Relaxed structures: FeNi6Ga

In FeNi6Ga, a fraction x of the Ga atoms was replaced by Al. Every composition used one cell of 16 atoms with 2 of these sites, and the atoms and the lattice relaxed.

FeNi6Ga (P4/mmm), spin-polarized, relaxed in PBEsol (VASP):
{"group": "P4/mmm", "cell": {"a": 3.514, "c": 6.978}, "sites": [["Fe", "1a", 0, 0, 0], ["Ga", "1b", 0, 0, 0.5], ["Ni", "1c", 0.5, 0.5, 0], ["Ni", "1d", 0.5, 0.5, 0.5], ["Ni", "4i", 0, 0.5, 0.2444]]}

FeNi6Al (P4/mmm), spin-polarized, relaxed in PBEsol (VASP):
{"group": "P4/mmm", "cell": {"a": 3.507, "c": 6.984}, "sites": [["Al", "1b", 0, 0, 0.5], ["Fe", "1a", 0, 0, 0], ["Ni", "1c", 0.5, 0.5, 0], ["Ni", "1d", 0.5, 0.5, 0.5], ["Ni", "4i", 0, 0.5, 0.2451]]}
